Relaxed structures from a DFT study of interstitial Si in GaSb (F-43m)

They can include metastable forms and reference structures, such as a clean host or a free molecule. Learned potentials proposed many of the starting structures, and made any amorphous part.

A periodic cell (Ga64Sb64Si, charge -1, atomic moments summing to 0.4 μB), relaxed in r2SCAN+rVV10:
129
Lattice="-12.2093 0 12.2093 0 12.2093 12.2093 -12.2093 12.2093 0" pbc="T T T"
Ga -3.034 3.035 0.017
Sb -11.666 13.2 2.514
Ga -12.204 9.188 3.047
Ga -6.103 3.053 3.059
Ga -9.158 6.107 3.055
Ga -3.077 6.122 3.073
Ga -6.07 9.094 3.066
Ga -15.223 12.229 3.073
Ga -0.191 3.31 3.251
Sb -4.604 4.593 4.599
Sb -7.639 7.624 4.594
Sb -10.635 10.693 4.565
Sb -13.891 13.83 4.737
Ga -9.162 3.052 6.119
Ga -6.13 6.109 6.12
Ga -0.019 6.125 6.132
Ga -9.183 9.136 6.115
Ga -15.256 9.153 6.102
Ga -3.064 9.167 6.118
Ga -12.225 12.225 6.063
Ga -6.131 12.206 6.081
Ga -9.172 15.244 6.092
Ga -3.183 3.1 6.239
Sb -7.63 4.57 7.647
Sb -10.681 7.605 7.647
Sb -4.585 7.627 7.638
Sb -13.721 10.683 7.615
Sb -7.639 10.672 7.621
Sb -10.697 13.728 7.623
Sb -16.834 13.702 7.68
Sb -13.751 16.803 7.659
Ga -12.209 9.155 9.146
Ga -9.156 12.209 9.146
Ga -12.217 21.304 9.129
Ga -12.199 3.068 9.165
Ga -9.159 6.092 9.178
Ga -6.102 9.171 9.156
Ga -21.337 12.216 9.183
Ga -15.249 12.19 9.155
Ga -3.026 12.206 9.184
Ga -18.318 15.242 9.168
Ga -6.096 15.248 9.151
Ga -12.211 15.261 9.157
Ga -15.276 18.32 9.183
Ga -9.145 18.292 9.15
Sb -10.687 4.587 10.711
Sb -13.745 7.648 10.675
Sb -7.626 7.635 10.68
Sb -16.79 10.684 10.681
Sb -10.686 10.685 10.678
Sb -4.568 10.672 10.693
Sb -13.74 13.735 10.682
Sb -7.63 13.731 10.683
Sb -19.845 13.793 10.693
Sb -16.799 16.782 10.686
Sb -10.686 16.787 10.685
Sb -13.75 19.834 10.694
Ga -24.286 12.189 12.136
Ga -12.213 6.139 12.199
Ga -6.121 6.095 12.213
Ga -15.275 9.158 12.212
Ga -9.155 9.163 12.207
Ga -18.334 12.214 12.181
Ga -12.213 12.21 12.21
Ga -6.095 12.21 12.21
Ga -15.272 15.26 12.214
Ga -9.155 15.261 12.209
Ga -12.21 18.317 12.213
Ga -6.096 18.291 12.202
Ga -15.273 21.347 12.24
Ga -9.143 21.336 12.203
Ga -9.242 3.064 12.302
Si -22.011 13.061 12.858
Sb -13.779 4.655 13.722
Sb -16.782 7.606 13.731
Sb -10.684 7.646 13.742
Sb -19.75 10.585 13.717
Sb -13.745 10.685 13.736
Sb -7.625 10.683 13.739
Sb -16.801 13.729 13.729
Sb -10.684 13.736 13.737
Sb -19.861 16.798 13.742
Sb -13.736 16.784 13.734
Sb -7.631 16.785 13.74
Sb -16.801 19.815 13.74
Sb -10.686 19.838 13.742
Sb -13.724 22.905 13.692
Sb -4.571 13.73 13.751
Ga -21.287 12.189 15.132
Ga -9.139 6.14 15.27
Ga -12.217 9.167 15.27
Ga -15.276 12.212 15.263
Ga -9.155 12.211 15.266
Ga -18.316 15.276 15.252
Ga -12.212 15.261 15.268
Ga -15.253 18.315 15.27
Ga -18.302 21.367 15.266
Sb -19.86 13.74 16.743
Sb -13.746 7.641 16.799
Sb -16.794 10.671 16.785
Sb -10.684 10.686 16.797
Sb -13.738 13.731 16.791
Sb -7.63 13.737 16.796
Sb -16.782 16.785 16.787
Sb -10.681 16.786 16.79
Sb -22.873 16.868 16.837
Sb -19.831 19.861 16.804
Sb -13.721 19.851 16.777
Sb -16.771 22.894 16.779
Ga -12.21 12.213 18.329
Ga -15.268 15.252 18.322
Ga -18.31 18.309 18.314
Ga -12.213 18.316 18.311
Ga -21.37 21.372 18.33
Ga -18.312 24.402 18.306
Sb -13.73 10.67 19.849
Sb -16.786 13.707 19.84
Sb -19.836 16.765 19.825
Sb -13.733 16.785 19.837
Sb -22.885 19.817 19.837
Sb -16.783 19.836 19.838
Sb -19.838 22.896 19.847
Sb -10.676 13.729 19.858
Ga -15.259 18.309 21.366
Ga -18.311 21.36 21.364
Sb -22.868 22.795 22.811
Sb -13.687 13.738 22.916
Sb -16.77 16.764 22.892
Sb -19.828 19.816 22.884

A periodic cell (Ga64Sb64Si, charge +1, atomic moments summing to 0.4 μB), relaxed in r2SCAN+rVV10:
129
Lattice="-12.2093 0 12.2093 0 12.2093 12.2093 -12.2093 12.2093 0" pbc="T T T"
Ga -0.025 3.066 3.073
Ga -9.147 12.186 3.075
Sb -4.579 4.573 4.574
Sb -7.631 7.629 4.575
Sb -10.693 10.676 4.576
Sb -13.74 13.722 4.575
Ga -3.035 3.064 6.085
Ga -6.07 6.142 6.101
Ga -0.001 6.106 6.105
Ga -9.148 9.175 6.087
Ga -12.207 12.21 6.108
Ga -6.104 12.209 6.108
Ga -9.159 15.259 6.111
Sb -10.768 7.694 7.55
Sb -16.726 13.644 7.548
Sb -7.65 4.573 7.594
Sb -4.564 7.649 7.644
Sb -13.738 10.677 7.622
Sb -7.634 10.687 7.629
Sb -10.683 13.733 7.633
Sb -13.731 16.784 7.628
Ga -3.029 6.119 9.149
Ga -9.236 6.241 9.081
Ga -0.006 9.152 9.15
Ga -18.161 15.194 9.076
Ga -12.23 9.177 9.17
Ga -6.101 9.179 9.154
Ga -15.241 12.185 9.171
Ga -9.158 12.211 9.158
Ga -3.061 12.206 9.152
Ga -12.207 15.261 9.158
Ga -6.108 15.26 9.158
Ga -9.159 18.311 9.157
Si -7.971 4.161 10.351
Sb -10.724 4.573 10.664
Sb -13.741 7.63 10.683
Sb -7.651 7.664 10.666
Sb -16.789 10.677 10.685
Sb -10.686 10.687 10.681
Sb -4.577 10.684 10.689
Sb -19.864 13.678 10.669
Sb -13.729 13.73 10.681
Sb -7.633 13.734 10.682
Sb -16.732 16.766 10.671
Sb -10.681 16.783 10.681
Sb -13.732 19.843 10.688
Ga -6.178 6.024 12.142
Ga -12.215 6.143 12.246
Ga -3.083 9.129 12.214
Ga -15.262 9.157 12.218
Ga -9.164 9.179 12.218
Ga -12.208 12.21 12.212
Ga -6.109 12.212 12.206
Ga -0.046 12.167 12.193
Ga -15.229 15.251 12.228
Ga -9.157 15.261 12.208
Ga -3.061 15.262 12.209
Ga -12.207 18.31 12.206
Ga -6.108 18.311 12.207
Ga -9.154 21.358 12.211
Ga -18.271 12.206 12.255
Ga -21.454 15.2 12.374
Sb -13.741 4.574 13.735
Sb -16.792 7.625 13.732
Sb -19.84 10.677 13.735
Sb -13.735 10.683 13.736
Sb -7.625 10.684 13.738
Sb -10.681 13.735 13.733
Sb -4.582 13.733 13.733
Sb -13.727 16.791 13.742
Sb -7.632 16.785 13.734
Sb -16.838 19.783 13.689
Sb -10.685 19.834 13.734
Sb -13.764 22.861 13.736
Sb -10.674 7.65 13.753
Sb -22.98 13.644 13.801
Sb -16.768 13.75 13.76
Sb -19.855 16.769 13.8
Ga -15.288 18.316 15.237
Ga -18.312 21.339 15.235
Ga -15.263 6.112 15.263
Ga -9.171 6.121 15.291
Ga -18.309 9.157 15.263
Ga -12.216 9.166 15.271
Ga -15.254 12.205 15.272
Ga -9.164 12.206 15.255
Ga -3.062 12.205 15.255
Ga -18.3 15.253 15.301
Ga -12.209 15.257 15.262
Ga -6.107 15.262 15.256
Ga -9.155 18.313 15.258
Ga -12.214 21.358 15.257
Sb -13.735 7.63 16.79
Sb -16.789 10.683 16.79
Sb -10.684 10.684 16.789
Sb -19.844 13.729 16.796
Sb -13.733 13.734 16.791
Sb -7.632 13.73 16.777
Sb -22.897 16.782 16.795
Sb -16.78 16.792 16.799
Sb -10.684 16.786 16.78
Sb -19.837 19.843 16.793
Sb -13.763 19.835 16.762
Sb -16.789 22.862 16.762
Ga -15.257 9.165 18.311
Ga -9.166 9.153 18.311
Ga -12.215 12.206 18.311
Ga -6.124 12.168 18.272
Ga -9.182 15.235 18.293
Ga -15.264 15.257 18.316
Ga -18.319 18.311 18.318
Ga -12.249 18.301 18.276
Ga -15.268 21.358 18.312
Sb -13.736 10.684 19.84
Sb -16.791 13.735 19.842
Sb -10.691 13.73 19.833
Sb -19.843 16.783 19.842
Sb -13.744 16.787 19.839
Sb -22.893 19.835 19.841
Sb -16.79 19.835 19.841
Sb -19.84 22.878 19.836
Ga -9.199 12.174 21.332
Ga -12.234 15.235 21.342
Ga -15.267 18.313 21.37
Ga -18.315 21.359 21.37
Sb -13.748 13.73 22.892
Sb -16.79 16.784 22.891
Sb -19.842 19.835 22.891
Sb -22.901 22.874 22.897

A periodic cell (Ga27Sb27Si, charge +2), relaxed in r2SCAN+rVV10:
55
Lattice="9.157 0 -9.157 0 9.157 -9.157 9.157 9.157 0" pbc="T T T"
Sb 13.672 13.699 -16.827
Sb 16.812 16.817 -16.822
Sb 10.669 10.668 -16.727
Si 15.241 15.311 -15.224
Sb 10.678 7.653 -13.704
Sb 7.631 10.699 -13.705
Sb 13.703 10.691 -13.705
Sb 10.657 13.724 -13.709
Sb 16.823 13.692 -13.673
Sb 13.668 16.829 -13.669
Ga 12.201 6.098 -12.207
Ga 9.148 9.172 -12.189
Ga 12.186 12.217 -12.188
Ga 6.093 6.107 -12.114
Sb 10.666 4.606 -10.667
Sb 7.637 7.656 -10.651
Sb 13.7 7.654 -10.687
Sb 4.606 10.672 -10.66
Sb 10.666 10.695 -10.671
Sb 16.724 10.669 -10.676
Sb 7.631 13.719 -10.691
Sb 13.7 13.725 -10.651
Sb 10.663 16.74 -10.669
Ga 12.184 9.17 -9.156
Ga 9.151 12.218 -9.152
Ga 6.087 3.066 -9.134
Ga 3.058 6.111 -9.119
Ga 9.131 6.101 -9.126
Ga 6.094 9.143 -9.115
Sb 7.613 4.574 -7.616
Sb 4.578 7.623 -7.603
Sb 10.655 7.657 -7.632
Sb 7.633 10.693 -7.633
Sb 13.695 10.703 -7.638
Sb 10.683 13.725 -7.633
Ga 6.082 0.083 -6.098
Ga 3.044 3.067 -6.09
Ga 9.131 3.065 -6.091
Ga 0.055 6.11 -6.093
Ga 6.087 6.083 -6.092
Ga 12.127 6.108 -6.095
Ga 3.063 9.139 -6.084
Ga 9.111 9.139 -6.095
Ga 6.087 12.162 -6.091
Sb 4.561 4.577 -4.565
Sb 7.599 7.617 -4.579
Sb 10.657 10.672 -4.613
Ga 6.082 3.062 -3.052
Ga 9.121 6.105 -3.064
Ga 6.084 9.139 -3.068
Ga 0.055 2.952 -2.965
Ga 2.925 0.092 -2.935
Ga 0.075 0.081 -0.083
Ga 6.089 6.106 -0.069
Ga 2.966 2.961 -0.047

A periodic cell (Ga27Sb27Si), relaxed in r2SCAN+rVV10:
55
Lattice="9.157 0 -9.157 0 9.157 -9.157 9.157 9.157 0" pbc="T T T"
Sb 13.779 13.782 -16.757
Sb 16.85 16.796 -16.765
Sb 10.76 10.722 -16.746
Ga 6.156 9.178 -15.263
Ga 9.235 12.219 -15.195
Sb 13.643 16.852 -13.868
Sb 10.768 7.643 -13.697
Sb 7.688 10.678 -13.718
Sb 13.781 10.705 -13.727
Sb 16.819 13.748 -13.736
Sb 10.762 13.786 -13.722
Ga 6.045 6.327 -12.312
Ga 3.092 9.178 -12.198
Ga 9.249 9.19 -12.192
Ga 6.175 12.203 -12.181
Ga 12.257 12.208 -12.209
Ga 9.22 15.274 -12.182
Si 16.294 13.161 -11.188
Sb 10.83 4.521 -10.747
Sb 7.631 7.733 -10.717
Sb 4.636 10.681 -10.667
Sb 16.833 10.651 -10.688
Sb 7.693 13.75 -10.663
Sb 13.763 13.755 -10.692
Sb 10.747 16.804 -10.653
Sb 13.799 7.662 -10.648
Sb 10.758 10.699 -10.646
Ga 8.623 5.51 -9.715
Ga 3.108 6.153 -9.085
Ga 12.114 9.007 -9.117
Ga 0.099 9.164 -9.091
Ga 6.165 9.204 -9.099
Ga 3.145 12.213 -9.128
Ga 9.221 12.224 -9.137
Ga 6.166 15.27 -9.139
Ga 6.045 2.962 -8.961
Sb 10.422 7.368 -7.927
Sb 4.664 7.655 -7.577
Sb 13.638 10.567 -7.6
Sb 7.709 10.712 -7.59
Sb 10.742 13.765 -7.617
Sb 7.603 4.519 -7.505
Ga 12.105 6.178 -6.25
Ga 9.245 9.022 -6.242
Ga 3.116 3.068 -6.097
Ga 0.102 6.137 -6.091
Ga 3.114 9.164 -6.075
Ga 6.136 12.216 -6.096
Ga 6.167 6.134 -6.015
Sb 10.77 10.575 -4.718
Sb 7.718 7.67 -4.552
Sb 4.648 4.575 -4.55
Ga 0.237 2.963 -3.157
Ga 6.129 9.159 -3.066
Ga 3.17 6.124 -3.034

A periodic cell (Ga64Sb64Si), relaxed in r2SCAN+rVV10:
129
Lattice="-12.2093 0 12.2093 0 12.2093 12.2093 -12.2093 12.2093 0" pbc="T T T"
Ga -0.035 3.034 3.03
Ga -6.134 9.13 3.03
Ga -9.186 12.191 3.03
Ga -3.186 5.981 3.131
Ga -9.172 6.121 3.074
Ga -15.247 12.202 3.066
Sb -4.862 4.326 4.297
Sb -7.621 7.608 4.592
Sb -10.712 10.669 4.557
Sb -13.775 13.764 4.589
Ga -3.191 3.152 5.97
Ga -6.031 5.977 5.976
Ga -9.172 3.071 6.13
Ga -0.033 6.092 6.081
Ga -9.178 9.14 6.075
Ga -3.076 9.136 6.084
Ga -18.307 12.201 6.121
Ga -12.245 12.201 6.073
Ga -9.178 15.252 6.077
Sb -4.608 7.562 7.549
Sb -7.619 4.594 7.604
Sb -10.694 7.632 7.626
Sb -13.744 10.679 7.627
Sb -7.652 10.673 7.589
Sb -10.711 13.723 7.593
Sb -16.785 13.764 7.596
Sb -13.813 16.775 7.555
Ga -6.135 3.032 9.131
Ga -9.178 6.076 9.13
Ga -3.077 6.094 9.126
Ga -6.152 9.068 9.056
Ga -0.022 9.145 9.14
Ga -15.302 12.197 9.125
Ga -9.187 12.184 9.107
Ga -12.307 15.225 9.064
Ga -12.211 9.157 9.157
Sb -4.537 10.547 10.524
Sb -10.834 16.839 10.541
Sb -7.646 13.739 10.593
Sb -10.712 4.563 10.662
Sb -13.746 7.633 10.673
Sb -7.654 7.596 10.654
Sb -16.818 10.667 10.661
Sb -10.684 10.689 10.68
Sb -19.864 13.724 10.667
Sb -13.779 13.72 10.656
Sb -16.809 16.775 10.657
Sb -13.763 19.83 10.661
Ga -5.913 12.098 12.076
Ga -9.27 15.484 12.102
Ga -9.186 3.037 12.188
Ga -15.241 3.071 12.202
Ga -18.297 6.12 12.2
Ga -12.242 6.079 12.195
Ga -6.123 6.081 12.188
Ga -15.296 9.139 12.193
Ga -9.196 9.104 12.169
Ga -18.344 12.189 12.189
Ga -12.26 12.181 12.172
Ga -0.017 12.193 12.189
Ga -15.292 15.25 12.191
Ga -12.254 18.319 12.198
Ga -15.266 21.347 12.197
Ga -9.18 21.349 12.194
Si -8.348 12.999 13.021
Sb -16.781 7.61 13.75
Sb -10.713 7.6 13.713
Sb -7.643 10.578 13.723
Sb -19.864 10.667 13.72
Sb -13.776 10.672 13.712
Sb -22.918 13.725 13.719
Sb -16.816 13.723 13.713
Sb -10.777 13.736 13.72
Sb -4.525 13.673 13.665
Sb -19.865 16.776 13.713
Sb -13.763 16.776 13.721
Sb -7.667 16.844 13.704
Sb -16.803 19.822 13.711
Sb -10.7 19.82 13.721
Sb -13.75 22.883 13.721
Sb -13.768 4.597 13.753
Ga -6.893 14.455 14.479
Ga -9.179 6.085 15.245
Ga -12.312 9.069 15.217
Ga -15.293 12.201 15.245
Ga -18.34 15.246 15.239
Ga -12.231 21.343 15.237
Ga -12.262 15.3 15.317
Ga -15.282 18.304 15.25
Ga -18.269 21.326 15.307
Ga -9.291 12.1 15.455
Sb -13.819 7.564 16.762
Sb -10.844 10.549 16.83
Sb -16.81 10.666 16.764
Sb -19.867 13.723 16.763
Sb -13.772 13.728 16.783
Sb -7.709 13.673 16.847
Sb -22.92 16.776 16.767
Sb -16.816 16.778 16.766
Sb -10.689 16.798 16.801
Sb -19.867 19.825 16.777
Sb -13.754 19.828 16.776
Sb -16.779 22.898 16.799
Ga -9.174 9.138 18.313
Ga -18.328 12.201 18.279
Ga -12.249 12.203 18.318
Ga -15.281 15.269 18.3
Ga -18.328 18.306 18.3
Ga -12.224 18.317 18.314
Ga -15.267 21.352 18.315
Sb -13.759 10.668 19.819
Sb -16.798 13.728 19.807
Sb -10.702 13.726 19.829
Sb -19.861 16.779 19.818
Sb -13.751 16.784 19.829
Sb -22.921 19.83 19.815
Sb -16.806 19.831 19.829
Sb -19.86 22.884 19.829
Ga -15.26 12.203 21.328
Ga -12.236 15.24 21.348
Ga -18.261 15.302 21.319
Ga -21.386 18.319 21.327
Ga -9.181 12.194 21.354
Ga -15.267 18.317 21.353
Ga -18.349 21.344 21.351
Sb -13.754 13.724 22.88
Sb -16.777 16.799 22.891
Sb -19.864 19.819 22.883
Sb -22.914 22.875 22.876

A periodic cell (Ga64Sb64Si), relaxed in r2SCAN+rVV10:
129
Lattice="-12.2093 0 12.2093 0 12.2093 12.2093 -12.2093 12.2093 0" pbc="T T T"
Ga -6.11 9.148 3.038
Ga -0.033 3.042 3.057
Ga -9.169 12.189 3.05
Sb -4.585 4.57 4.544
Sb -7.648 7.626 4.555
Sb -10.708 10.673 4.554
Sb -13.76 13.724 4.557
Ga -6.04 6.155 6.048
Ga -3.054 3.042 6.072
Ga -0.022 6.08 6.086
Ga -9.174 9.163 6.068
Ga -12.229 12.2 6.087
Ga -6.133 12.191 6.087
Ga -9.177 15.245 6.095
Sb -7.634 4.59 7.528
Sb -10.829 7.677 7.487
Sb -16.752 13.6 7.478
Sb -4.562 7.649 7.627
Sb -13.762 10.672 7.606
Sb -7.653 10.668 7.617
Sb -10.702 13.719 7.613
Sb -13.753 16.774 7.618
Ga -18.121 15.158 9.032
Ga -3.034 6.121 9.145
Ga -9.26 6.335 9.056
Ga -0.038 9.129 9.137
Ga -12.247 9.165 9.141
Ga -6.091 9.174 9.14
Ga -15.265 12.189 9.143
Ga -9.176 12.198 9.14
Ga -3.092 12.188 9.142
Ga -12.222 15.246 9.138
Ga -6.132 15.247 9.135
Ga -9.183 18.303 9.134
Si -8.375 3.834 9.94
Sb -16.737 16.734 10.619
Sb -10.787 4.592 10.681
Sb -13.761 7.628 10.665
Sb -7.658 7.691 10.658
Sb -16.797 10.663 10.661
Sb -10.698 10.669 10.664
Sb -4.576 10.658 10.697
Sb -19.844 13.632 10.681
Sb -13.751 13.726 10.665
Sb -7.652 13.724 10.665
Sb -10.704 16.78 10.663
Sb -13.771 19.858 10.696
Ga -6.922 5.277 11.394
Ga -15.277 9.149 12.204
Ga -9.177 9.173 12.226
Ga -0.099 12.117 12.16
Ga -12.229 12.192 12.183
Ga -6.134 12.184 12.183
Ga -15.252 15.249 12.22
Ga -9.182 15.247 12.184
Ga -3.084 15.253 12.192
Ga -12.245 18.295 12.181
Ga -6.125 18.302 12.19
Ga -9.179 21.345 12.193
Ga -12.271 6.156 12.273
Ga -18.264 12.164 12.258
Ga -15.394 21.242 12.289
Ga -21.5 15.153 12.4
Sb -17.071 19.593 13.455
Sb -13.77 4.569 13.732
Sb -16.806 7.619 13.717
Sb -19.862 10.664 13.726
Sb -13.749 10.677 13.723
Sb -7.621 10.658 13.741
Sb -16.776 13.737 13.748
Sb -10.708 13.723 13.71
Sb -4.603 13.721 13.712
Sb -13.779 16.816 13.739
Sb -7.656 16.779 13.712
Sb -10.712 19.828 13.712
Sb -13.816 22.826 13.71
Sb -10.691 7.648 13.754
Sb -23.049 13.598 13.775
Sb -19.914 16.726 13.785
Ga -15.4 18.417 15.125
Ga -18.237 21.245 15.132
Ga -15.274 6.108 15.25
Ga -9.175 12.189 15.226
Ga -3.074 12.189 15.24
Ga -12.251 15.252 15.22
Ga -6.123 15.253 15.231
Ga -9.179 18.309 15.234
Ga -12.241 21.353 15.24
Ga -9.171 6.119 15.279
Ga -12.227 9.166 15.267
Ga -15.261 12.196 15.264
Ga -18.305 15.251 15.271
Sb -7.655 13.724 16.747
Sb -16.786 16.817 16.745
Sb -10.713 16.775 16.741
Sb -13.81 19.826 16.713
Sb -16.814 22.828 16.708
Sb -13.747 7.628 16.779
Sb -16.802 10.677 16.776
Sb -10.698 10.694 16.783
Sb -19.859 13.727 16.774
Sb -13.744 13.733 16.782
Sb -22.906 16.775 16.775
Sb -19.831 19.858 16.752
Ga -6.155 12.117 18.218
Ga -12.305 18.273 18.22
Ga -9.181 9.129 18.278
Ga -15.26 9.166 18.3
Ga -12.202 12.227 18.324
Ga -9.188 15.244 18.257
Ga -15.306 15.251 18.275
Ga -18.346 18.294 18.279
Ga -15.286 21.352 18.282
Sb -13.743 10.694 19.828
Sb -16.816 13.722 19.818
Sb -10.674 13.757 19.849
Sb -19.863 16.78 19.822
Sb -13.783 16.773 19.811
Sb -22.921 19.826 19.815
Sb -16.813 19.827 19.811
Sb -19.868 22.856 19.814
Ga -9.19 12.159 21.334
Ga -12.265 15.243 21.337
Ga -15.291 18.309 21.345
Ga -18.331 21.344 21.345
Sb -13.778 13.723 22.869
Sb -16.812 16.779 22.869
Sb -19.861 19.829 22.873
Sb -22.921 22.857 22.866

A periodic cell (Ga27Sb27Si), relaxed in r2SCAN+rVV10:
55
Lattice="9.157 0 -9.157 0 9.157 -9.157 9.157 9.157 0" pbc="T T T"
Ga 12.205 12.209 -18.289
Sb 10.682 10.677 -16.769
Sb 16.79 16.794 -16.78
Sb 13.786 13.658 -16.725
Ga 9.159 6.117 -15.243
Ga 6.125 9.165 -15.249
Ga 12.219 9.17 -15.239
Ga 9.174 12.205 -15.244
Ga 12.26 15.176 -15.157
Sb 10.698 7.634 -13.718
Sb 7.629 10.702 -13.714
Sb 13.75 10.675 -13.704
Sb 10.645 13.733 -13.656
Sb 16.793 13.727 -13.734
Sb 13.74 16.811 -13.726
Ga 12.189 6.104 -12.153
Ga 15.239 9.124 -12.176
Ga 9.166 9.161 -12.213
Ga 6.103 12.226 -12.181
Ga 12.222 12.209 -12.209
Ga 15.258 15.237 -12.204
Sb 10.638 4.487 -10.73
Sb 7.622 7.657 -10.689
Sb 13.727 7.666 -10.66
Sb 4.572 10.69 -10.672
Sb 16.769 10.681 -10.682
Sb 10.628 10.763 -10.705
Sb 13.731 13.742 -10.663
Sb 10.677 16.803 -10.666
Sb 7.592 13.775 -10.646
Ga 9.072 6.035 -9.222
Ga 12.252 9.404 -9.197
Ga 9.148 0.018 -9.149
Ga 6.134 3.076 -9.146
Ga 3.057 6.126 -9.14
Ga 15.22 6.115 -9.111
Ga 6.098 9.169 -9.145
Ga 9.136 12.267 -9.142
Sb 11.51 7.035 -8.451
Sb 7.595 4.594 -7.56
Sb 4.583 7.644 -7.606
Sb 7.671 10.67 -7.648
Sb 13.778 10.756 -7.573
Sb 10.69 13.758 -7.613
Si 9.648 6.788 -6.599
Ga 9.233 9.119 -6.222
Ga 3.06 3.092 -6.068
Ga 6.156 12.135 -6.081
Ga 6.082 6.149 -6.018
Sb 10.694 10.643 -4.636
Sb 4.564 4.607 -4.525
Sb 7.622 7.702 -4.538
Ga 9.142 12.125 -3.106
Ga 3.045 0.011 -3.042
Ga 9.099 6.142 -3.007

A periodic cell (Ga64Sb64Si), relaxed in r2SCAN+rVV10:
129
Lattice="-12.2093 0 12.2093 0 12.2093 12.2093 -12.2093 12.2093 0" pbc="T T T"
Ga -6.096 6.102 0.004
Ga -12.207 12.205 0.001
Ga -3.13 5.997 2.958
Ga -9.158 12.203 3.046
Ga -6.105 3.059 3.063
Ga -9.157 6.109 3.053
Ga -12.212 9.16 3.053
Ga -6.104 9.17 3.072
Ga -12.213 15.258 3.057
Sb -4.622 4.597 4.631
Sb -7.637 7.636 4.584
Sb -10.684 10.687 4.578
Sb -13.739 13.734 4.58
Si -2.531 6.813 5.582
Ga -6.106 -0.001 6.106
Ga -12.211 6.107 6.106
Ga -3.029 9.099 6.096
Ga -15.261 9.158 6.103
Ga -9.159 9.165 6.107
Ga -12.209 12.211 6.107
Ga -6.071 12.176 6.109
Ga -9.101 15.2 6.106
Ga -15.262 15.257 6.104
Ga -6.135 6.152 6.177
Ga -12.121 18.215 6.188
Sb -7.652 4.574 7.642
Sb -10.685 7.636 7.631
Sb -13.737 10.688 7.631
Sb -7.642 10.698 7.636
Sb -16.792 13.738 7.632
Sb -10.69 13.748 7.629
Sb -4.676 7.723 7.724
Sb -13.789 16.802 7.678
Ga -9.168 12.227 9.147
Ga -3.061 12.174 9.123
Ga -6.109 3.055 9.16
Ga -15.264 6.106 9.157
Ga -9.179 6.098 9.162
Ga -3.126 6.153 9.183
Ga -18.314 9.156 9.157
Ga -12.207 9.164 9.156
Ga -6.193 9.186 9.243
Ga -0.016 9.172 9.159
Ga -15.265 12.209 9.156
Ga -12.214 15.27 9.159
Sb -10.696 4.578 10.692
Sb -13.731 7.633 10.679
Sb -7.651 7.614 10.702
Sb -16.79 10.687 10.684
Sb -10.679 10.698 10.673
Sb -4.587 10.694 10.692
Sb -19.84 13.734 10.682
Sb -13.744 13.748 10.674
Sb -7.633 13.743 10.681
Sb -16.803 16.787 10.701
Sb -10.684 16.798 10.68
Sb -13.741 19.845 10.686
Ga -9.158 3.051 12.208
Ga -12.203 6.119 12.22
Ga -15.246 9.165 12.198
Ga -9.112 9.182 12.165
Ga -3.055 9.163 12.208
Ga -18.316 12.209 12.211
Ga -12.199 12.243 12.182
Ga -6.099 12.225 12.215
Ga -3.058 15.194 12.151
Ga -15.264 15.266 12.213
Ga -9.148 15.278 12.203
Ga -18.322 18.309 12.23
Ga -12.21 18.318 12.208
Ga -9.153 21.357 12.206
Sb -13.748 4.506 13.662
Sb -16.787 7.665 13.733
Sb -10.633 7.697 13.677
Sb -19.839 10.678 13.734
Sb -7.622 10.698 13.73
Sb -13.76 10.756 13.696
Sb -22.893 13.737 13.735
Sb -16.797 13.747 13.733
Sb -4.583 13.745 13.739
Sb -10.678 13.757 13.727
Sb -19.852 16.787 13.747
Sb -13.738 16.796 13.734
Sb -7.626 16.797 13.739
Sb -16.788 19.847 13.736
Sb -10.684 19.845 13.736
Sb -13.738 22.896 13.736
Ga -9.174 6.121 15.247
Ga -12.106 9.374 15.17
Ga -9.132 12.245 15.247
Ga -6.105 9.165 15.258
Ga -15.279 12.232 15.269
Ga -3.058 12.212 15.258
Ga -18.317 15.265 15.267
Ga -12.209 15.273 15.256
Ga -15.266 18.317 15.262
Sb -12.919 7.045 15.975
Sb -16.749 10.659 16.799
Sb -10.638 10.762 16.814
Sb -19.802 13.691 16.782
Sb -7.624 13.746 16.792
Sb -13.736 13.75 16.784
Sb -22.824 16.722 16.8
Sb -16.789 16.793 16.789
Sb -10.685 16.795 16.787
Sb -19.839 19.842 16.779
Sb -13.736 19.842 16.787
Sb -16.788 22.897 16.788
Ga -9.143 9.166 18.298
Ga -12.219 12.235 18.326
Ga -15.263 15.265 18.314
Ga -9.164 15.262 18.311
Ga -18.316 18.317 18.314
Sb -13.74 10.666 19.807
Sb -16.788 13.739 19.839
Sb -10.683 13.746 19.847
Sb -19.839 16.788 19.836
Sb -13.738 16.792 19.84
Sb -16.788 19.844 19.839
Sb -22.889 19.878 19.839
Sb -19.839 22.898 19.843
Ga -9.161 12.209 21.368
Ga -18.316 15.266 21.367
Ga -12.216 15.263 21.369
Ga -21.372 18.311 21.354
Sb -13.733 13.69 22.851
Sb -16.786 16.787 22.891
Sb -19.838 19.834 22.887
Sb -22.89 22.89 22.894
